Orthorhombic DyCrB2 from first principles

The starting structure is that of YMoC2 (Pnma), with Y replaced by Dy, Mo replaced by Cr, and C replaced by B.

Method
VASP relaxed the atoms and the lattice in PBE, with PBE PAW potentials (B, Cr_pv, Dy_3), a 520 eV cutoff, Gaussian smearing of 0.1 eV and 5×7×3 k-points along the computed cell's own vectors. The spins are collinear and spin–orbit coupling is left out, so no moment has an orbital part. An atom's moment is the part within a sphere round it, so the atoms' moments needn't add up to the cell's.

Computing times, on virtual CPUs of a shared Intel Xeon server
Method | k-points | Work | Runs | Total CPU time
PBE (VASP) | 5×7×3 | 1 cell of 16 atoms, relaxed | 5 | 57 min
A total includes any relaxation, mostly from another method's geometry, and further runs for band edges, spin states, other properties or references, whose cells and meshes can differ.

The atoms moved far, or the cell changed much in shape, as it relaxed. So its bonds may not be those of the starting structure. The 4f electrons of Dy are frozen in the core, as in Dy³⁺, so no computed moment includes theirs. By Hund's rules the free ion has 10 μB, from spin and orbit together, and a crystal's field can lower that. The PBE formation energy is against the pure elements, each relaxed by the same method, and has no fitted corrections. In a test on known compounds, such values lay typically 0.05 eV per atom from measured enthalpies, and over 0.18 in one case of ten. It doesn't show whether the crystal is stable against other compounds.

Structure
The crystal is orthorhombic, Imma (No. 74), with a = 4.030 Å, b = 5.220 Å, c = 10.143 Å. These and the sites are of the conventional cell, and the computed one has 16 atoms.

Element | Site | Position | Spin moment in PBE, without the 4f electrons of Dy (μB)
B | 4b | 0, 0, 1/2 | 0.00
B | 4e | 0, 1/4, 0.1470 | 0.00
Cr | 4e | 0, 1/4, 0.3483 | 0.00
Dy | 4e | 0, 3/4, 0.1104 | 0.00

Results
Net spin moment of the 16-atom cell, without the 4f electrons of Dy: PBE gives 0.00 μB
Formation energy: PBE gives −0.171 eV/atom
Volume: PBE gives 13.34 Å³ per atom

In PBE the state given has no atom with a moment of 0.1 μB or more, and no gap or one of under 0.1 eV. Its spins started with sizes of 3 μB on Cr. The crystal was first relaxed from a start with parallel spins, and two other patterns of signs were then tried at that geometry. Both ended with much the same moments as the first. An order that wasn't tried may lie lower. The relaxation kept the symmetry of the atoms and their starting spins. Any distortions of under 0.02 Å were then averaged out. The crystal started in the space group Pnma and ended in Imma.